Crystal record: Co2FeAl (P4/mmm)

The starting structure is that of CoFe (Pm-3m), with half of the Fe replaced by Al in one ordered arrangement.

We optimised the atoms and lattice with plane-wave PBE in GPAW, keeping the symmetry. We then ran rVV10 (VASP) on the result. For comparison we relaxed it with the machine-learned potential MACE-MPA-0.

Computing times, on virtual CPUs of a shared server
Method | k-points | One run
PBE (GPAW) | 13×13×7 | 2.4 min on 2 CPUs
rVV10 (VASP) | 13×13×7 | not given
MACE-MPA-0 | n/a | under 1 s on 1 CPU
One run is the wall time to compute the 4-atom cell from scratch, at fixed geometry with those k-points, plus any analysis of its bands, orbitals and charges, which differs between methods.

Bulk Co2FeAl was computed with parallel spins. At its relaxed geometry under PBE, the lower of two antiparallel starts ends about 20 meV per magnetic atom higher, and no other order was tried.

The crystal is tetragonal (P4/mmm). Its primitive cell in JSON:
{"lattice_angstrom": [[2.8688, 0.0, 0.0], [0.0, 2.8688, 0.0], [0.0, 0.0, 5.6916]], "species": ["Al", "Fe", "Co", "Co"], "fractional": [[0.0, 0.0, 0.5], [0.0, 0.0, 0.0], [0.5, 0.5, 0.2418], [0.5, 0.5, 0.7582]]}

Formation energy (eV/atom): PBE gives −0.318, MACE-MPA-0 gives −0.314
Spin moment per atom (μB): PBE gives 1.27, rVV10 gives 1.27
Volume per atom (Å³): PBE gives 11.71, MACE-MPA-0 gives 11.74
Bulk modulus (GPa): PBE gives 187, MACE-MPA-0 gives 184

It has no band gap in PBE, and the states at the Fermi level are mainly Co d and Fe d.

The measured formation enthalpy is −0.2332 eV/atom at 298 K (Yin et al., 2013; on samples of about this composition whose sites are disordered; it is an enthalpy at finite temperature), while PBE gives −0.318 eV/atom.

At 0 K, PBE finds no imaginary vibration at the zone centre.